Relaxed structures: InGa3Sb3As

One point defect at a time was put into InGa3Sb3As: Sb vacancy (next to 2 Ga and 2 In); Ga vacancy (next to 2 As and 2 Sb); Cu interstitial. The perfect cell has 32 atoms. Its lattice was held, and the atoms relaxed.

A neutral Sb vacancy (next to 2 Ga and 2 In) in InGa3Sb3As (Amm2), 32-atom cell, spin-polarized, relaxed in PBE:
{"group": "Imm2", "cell": {"a": 8.795, "b": 17.614, "c": 12.428}, "sites": [["As", "2a", 0, 0, 0.8746], ["As", "2b", 0, 0.5, 0.8868], ["As", "4d", 0, 0.2496, 0.8783], ["Ga", "4c", 0.23, 0.5, 0.7632], ["Ga", "4c", 0.2395, 0, 0.7515], ["Ga", "4d", 0, 0.1237, 0.9922], ["Ga", "4d", 0, 0.3735, 0.0003], ["Ga", "8e", 0.2368, 0.2468, 0.7549], ["In", "4d", 0, 0.0889, 0.4674], ["In", "4d", 0, 0.3733, 0.5061], ["Sb", "2b", 0, 0.5, 0.3658], ["Sb", "4d", 0, 0.2414, 0.3693], ["Sb", "8e", 0.2374, 0.1245, 0.1364], ["Sb", "8e", 0.2429, 0.1232, 0.6217]]}

A neutral Sb vacancy (next to 2 Ga and 2 In) in InGa3Sb3As (Amm2), 32-atom cell, spin-polarized, relaxed in r2SCAN+D3(BJ)-ATM:
{"group": "Imm2", "cell": {"a": 8.649, "b": 17.272, "c": 12.234}, "sites": [["As", "2a", 0, 0, 0.8761], ["As", "2b", 0, 0.5, 0.8863], ["As", "4d", 0, 0.2496, 0.8783], ["Ga", "4c", 0.2365, 0, 0.7505], ["Ga", "4c", 0.2471, 0.5, 0.7777], ["Ga", "4d", 0, 0.1244, 0.995], ["Ga", "4d", 0, 0.3748, 0.0001], ["Ga", "8e", 0.2349, 0.2469, 0.7527], ["In", "4d", 0, 0.0901, 0.4581], ["In", "4d", 0, 0.3749, 0.5074], ["Sb", "2b", 0, 0.5, 0.3626], ["Sb", "4d", 0, 0.2446, 0.3664], ["Sb", "8e", 0.2379, 0.1219, 0.139], ["Sb", "8e", 0.24, 0.123, 0.6191]]}

A neutral Ga vacancy (next to 2 As and 2 Sb) in InGa3Sb3As (Amm2), 32-atom cell, relaxed in r2SCAN:
{"group": "Imm2", "cell": {"a": 8.686, "b": 17.346, "c": 12.29}, "sites": [["As", "4d", 0, 0.1225, 0.1249], ["As", "4d", 0, 0.3737, 0.1218], ["Ga", "2a", 0, 0, 0.0065], ["Ga", "4d", 0, 0.2499, 0.0189], ["Ga", "8e", 0.2293, 0.3716, 0.2434], ["Ga", "8e", 0.2365, 0.1204, 0.2475], ["In", "2a", 0, 0, 0.4865], ["In", "2b", 0, 0.5, 0.4967], ["In", "4d", 0, 0.2479, 0.4956], ["Sb", "4c", 0.2131, 0.5, 0.8773], ["Sb", "4c", 0.2411, 0, 0.8664], ["Sb", "4d", 0, 0.1228, 0.6366], ["Sb", "4d", 0, 0.3739, 0.6347], ["Sb", "8e", 0.2349, 0.2521, 0.8715]]}

A neutral Ga vacancy (next to 2 As and 2 Sb) in InGa3Sb3As (Amm2), 32-atom cell, relaxed in PBE:
{"group": "Imm2", "cell": {"a": 8.795, "b": 17.614, "c": 12.428}, "sites": [["As", "4d", 0, 0.1257, 0.8803], ["As", "4d", 0, 0.3777, 0.8747], ["Ga", "2b", 0, 0.5, 0.9938], ["Ga", "4d", 0, 0.2505, 0.9805], ["Ga", "8e", 0.2283, 0.1285, 0.7569], ["Ga", "8e", 0.2365, 0.3801, 0.7517], ["In", "2a", 0, 0, 0.5032], ["In", "2b", 0, 0.5, 0.514], ["In", "4d", 0, 0.2522, 0.5044], ["Sb", "4c", 0.2112, 0, 0.1216], ["Sb", "4c", 0.2413, 0.5, 0.1342], ["Sb", "4d", 0, 0.1262, 0.3652], ["Sb", "4d", 0, 0.3773, 0.3633], ["Sb", "8e", 0.2345, 0.2479, 0.1287]]}

A neutral Ga vacancy (next to 2 As and 2 Sb) in InGa3Sb3As (Amm2), 32-atom cell, relaxed in r2SCAN+D3(BJ)-ATM:
{"group": "Imm2", "cell": {"a": 8.649, "b": 17.272, "c": 12.234}, "sites": [["As", "4d", 0, 0.1253, 0.8798], ["As", "4d", 0, 0.3776, 0.8746], ["Ga", "2b", 0, 0.5, 0.9933], ["Ga", "4d", 0, 0.2502, 0.9809], ["Ga", "8e", 0.2287, 0.1281, 0.7571], ["Ga", "8e", 0.2366, 0.3799, 0.7518], ["In", "2a", 0, 0, 0.5033], ["In", "2b", 0, 0.5, 0.5145], ["In", "4d", 0, 0.2521, 0.5044], ["Sb", "4c", 0.2107, 0, 0.1211], ["Sb", "4c", 0.2408, 0.5, 0.1337], ["Sb", "4d", 0, 0.1262, 0.365], ["Sb", "4d", 0, 0.3774, 0.3635], ["Sb", "8e", 0.2346, 0.2482, 0.1288]]}

A neutral Cu interstitial in InGa3Sb3As (Amm2), 32-atom cell, relaxed in r2SCAN:
33
Lattice="0 -8.6856 0 8.6729 -4.3428 6.145 -8.6729 4.3428 6.145" pbc="T T T"
Sb -2.234 -6.714 1.621
Sb 2.101 -6.66 1.586
Sb -2.234 -2.123 1.627
Sb 2.098 -2.067 1.649
Ga -0.052 -6.474 3.133
Ga 4.252 -6.433 3.118
Ga -4.416 2.212 3.133
Ga -4.393 -2.317 3.161
Ga -0.075 -2.317 3.161
Ga 4.265 -2.319 3.166
Sb 4.212 -8.752 4.549
Sb -4.419 -0.041 4.509
Sb -0.049 -0.041 4.509
As -4.406 -4.404 4.6
As -0.062 -4.404 4.6
As 4.265 -4.392 4.619
Ga -6.557 -4.389 6.016
Ga -2.234 -4.382 5.993
Ga 2.089 -4.389 6.016
Ga 6.439 -4.42 6.021
In -2.234 0.138 6.155
In 6.439 -8.772 6.278
In 2.045 -8.674 6.275
In -6.512 0.011 6.275
Sb -2.234 -2.227 7.602
Sb 2.104 -2.318 7.731
Sb -2.234 -6.371 7.81
Sb 2.107 -6.41 7.794
Ga -0.06 -6.661 9.311
Ga -0.047 -2.091 9.263
Cu -2.234 -3.282 9.942
Sb -0.007 -4.409 10.694
As -0.06 -0.05 10.764

A neutral Cu interstitial in InGa3Sb3As (Amm2), 32-atom cell, relaxed in PBE:
33
Lattice="0 -8.7953 0 8.8071 -4.3977 6.2139 -8.8071 4.3977 6.2139" pbc="T T T"
Sb -2.269 -6.796 1.639
Sb 2.132 -6.744 1.603
Sb -2.269 -2.148 1.644
Sb 2.129 -2.088 1.673
Ga 4.32 -6.521 3.149
Ga -4.483 -6.552 3.167
Ga -0.054 -6.552 3.167
Ga 4.329 -2.351 3.204
Ga -4.458 -2.349 3.195
Ga -0.079 -2.349 3.195
Sb 4.272 -8.864 4.605
Sb -4.488 -0.041 4.56
Sb -0.049 -0.041 4.56
As -4.472 -4.458 4.656
As -0.065 -4.458 4.656
As 4.334 -4.454 4.672
Ga 6.539 -4.474 6.088
Ga -6.661 -4.444 6.082
Ga -2.269 -4.428 6.068
Ga 2.124 -4.444 6.082
In -2.269 0.161 6.216
In 6.539 -8.88 6.344
In 2.069 -8.78 6.352
In -6.606 0.016 6.352
Sb -2.269 -2.239 7.687
Sb 2.139 -2.347 7.817
Sb 2.141 -6.486 7.887
Sb -2.269 -6.442 7.908
Ga -0.059 -6.749 9.418
Ga -0.05 -2.123 9.363
Cu -2.269 -3.379 10.021
Sb -0.002 -4.466 10.819
As -0.063 -0.057 10.886

A neutral Cu interstitial in InGa3Sb3As (Amm2), 32-atom cell, relaxed in r2SCAN+D3(BJ)-ATM:
33
Lattice="0 -8.6491 0 8.6358 -4.3245 6.1171 -8.6358 4.3245 6.1171" pbc="T T T"
Sb -2.224 -6.695 1.613
Sb 2.093 -6.636 1.577
Sb -2.224 -2.114 1.619
Sb 2.089 -2.052 1.644
Ga -0.05 -6.45 3.116
Ga 4.235 -6.407 3.102
Ga -4.374 -2.309 3.147
Ga -0.075 -2.309 3.147
Ga -4.398 2.199 3.116
Ga 4.246 -2.308 3.155
Sb 4.191 -8.715 4.531
Sb -4.4 -0.042 4.489
Sb -0.049 -0.042 4.489
As -4.387 -4.389 4.577
As -0.062 -4.389 4.577
As 4.247 -4.375 4.598
Ga -6.529 -4.371 5.983
Ga -2.224 -4.362 5.96
Ga 2.08 -4.371 5.983
Ga 6.411 -4.406 5.988
In -2.224 0.147 6.131
In 6.411 -8.74 6.253
In 2.034 -8.635 6.251
In -6.483 0.014 6.251
Sb -2.224 -2.216 7.562
Sb 2.094 -2.311 7.694
Sb 2.098 -6.376 7.761
Sb -2.224 -6.334 7.78
Ga -0.048 -2.082 9.219
Ga -0.059 -6.633 9.272
Cu -2.224 -3.261 9.902
Sb -0.004 -4.39 10.648
As -0.06 -0.051 10.715
